Relaxed structures: Cs2GeCl6

The outermost plane of Cs on both faces of a (111) film of Cs2GeCl6 was replaced by Li, Cu or Ag. The film has 18 atoms in its cell. They relaxed, at the in-plane lattice that an earlier step gave it.

A (111) film of Cs2GeCl6, about 11 Å thick, relaxed in LDA (GPAW):
18
Lattice="6.9577 0 0 -3.4789 6.0256 0 0 0 21.5535" pbc="T T F"
Cs 0 0 6.554
Cl -1.631 3.075 6.585
Cl 1.631 3.075 6.585
Cl 0 5.9 6.585
Ge 0 4.017 7.885
Cl 0 2.144 9.235
Cl -1.622 4.953 9.235
Cl 1.622 4.953 9.235
Cs 3.479 2.009 9.362
Cs 0 4.017 12.192
Cl 1.857 1.072 12.318
Cl 5.101 1.072 12.318
Cl 3.479 3.881 12.318
Ge 3.479 2.009 13.669
Cs 0 0 15
Cl 3.479 0.125 14.968
Cl 1.848 2.95 14.968
Cl 5.11 2.95 14.968

A (111) film of Cs2GeCl6, about 11 Å thick, with Li for the outermost Cs, relaxed in LDA (GPAW):
18
Lattice="6.9577 0 0 -3.4789 6.0256 0 0 0 21.4454" pbc="T T F"
Cl -1.653 3.063 6.541
Cl 1.653 3.063 6.541
Cl 0 5.925 6.541
Ge 0 4.017 7.653
Li 0 0 8.144
Cl 0 2.143 9.192
Cl -1.623 4.954 9.192
Cl 1.623 4.954 9.192
Cs 3.479 2.009 9.279
Cs 0 4.017 12.166
Cl 1.856 1.072 12.254
Cl 5.102 1.072 12.254
Cl 3.479 3.882 12.254
Li 0 0 13.302
Ge 3.479 2.009 13.792
Cl 3.479 0.1 14.905
Cl 1.826 2.963 14.905
Cl 5.132 2.963 14.905

A (111) film of Cs2GeCl6, about 11 Å thick, with Cu for the outermost Cs, relaxed in LDA (GPAW):
18
Lattice="6.9577 0 0 -3.4789 6.0256 0 0 0 21.4454" pbc="T T F"
Cl -1.668 3.054 6.524
Cl 1.668 3.054 6.524
Cl 0 5.943 6.524
Ge 0 4.017 7.538
Cu 0 0 9.147
Cs 3.479 2.009 9.207
Cl 0 2.171 9.283
Cl -1.599 4.94 9.283
Cl 1.599 4.94 9.283
Cl 1.88 1.086 12.162
Cl 5.078 1.086 12.162
Cl 3.479 3.855 12.162
Cs 0 4.017 12.238
Cu 0 0 12.298
Ge 3.479 2.009 13.908
Cl 3.479 0.082 14.922
Cl 1.811 2.972 14.922
Cl 5.147 2.972 14.922

A (111) film of Cs2GeCl6, about 11 Å thick, with Ag for the outermost Cs, relaxed in LDA (GPAW):
18
Lattice="6.9577 0 0 -3.4789 6.0256 0 0 0 21.4454" pbc="T T F"
Cl -1.656 3.061 6.527
Cl 1.656 3.061 6.527
Cl 0 5.929 6.527
Ge 0 4.017 7.621
Ag 0 0 8.182
Cs 3.479 2.009 9.219
Cl 0 2.207 9.217
Cl -1.567 4.922 9.217
Cl 1.567 4.922 9.217
Cl 1.912 1.104 12.229
Cl 5.046 1.104 12.229
Cl 3.479 3.818 12.229
Cs 0 4.017 12.227
Ag 0 0 13.263
Ge 3.479 2.009 13.825
Cl 3.479 0.097 14.919
Cl 1.823 2.965 14.919
Cl 5.135 2.965 14.919
